Relaxed structures: AlInPAs

Biaxial strain was applied to AlInPAs in the (11-20) plane. Positive strain is tensile. Indices refer to the conventional cell of the ordered crystal (R3m). The atoms and the rest of the lattice relaxed, so that the only stress is the imposed one.

AlInPAs (R3m), -0.8% biaxial strain in the (11-20) plane, relaxed in PBE (VASP):
{"group": "Cm", "cell": {"a": 7.105, "b": 4.156, "c": 7.088, "beta": 109.52}, "sites": [["Al", "2a", 0.0022, 0.5, 0.506], ["As", "2a", 0.1294, 0, 0.3911], ["In", "2a", 0.4991, 0.5, 0.9936], ["P", "2a", 0.1194, 0.5, 0.8594]]}

AlInPAs (R3m), +0.8% biaxial strain in the (11-20) plane, relaxed in PBE (VASP):
{"group": "Cm", "cell": {"a": 7.219, "b": 4.115, "c": 7.202, "beta": 109.52}, "sites": [["Al", "2a", 0.0023, 0.5, 0.5073], ["As", "2a", 0.1308, 0, 0.39], ["In", "2a", 0.497, 0.5, 0.9943], ["P", "2a", 0.1199, 0.5, 0.8584]]}

AlInPAs (R3m), +1.6% biaxial strain in the (11-20) plane, relaxed in PBE (VASP):
{"group": "Cm", "cell": {"a": 7.277, "b": 4.097, "c": 7.259, "beta": 109.52}, "sites": [["Al", "2a", 0.0023, 0.5, 0.5079], ["As", "2a", 0.1314, 0, 0.3895], ["In", "2a", 0.4962, 0.5, 0.9945], ["P", "2a", 0.1201, 0.5, 0.858]]}

AlInPAs (R3m), +1.6% biaxial strain in the (11-20) plane, other dimensions held, relaxed in PBE (VASP):
{"group": "Cm", "cell": {"a": 7.277, "b": 4.135, "c": 7.259, "beta": 109.52}, "sites": [["Al", "2a", 0.0024, 0.5, 0.5078], ["As", "2a", 0.1309, 0, 0.3899], ["In", "2a", 0.4968, 0.5, 0.994], ["P", "2a", 0.12, 0.5, 0.8583]]}
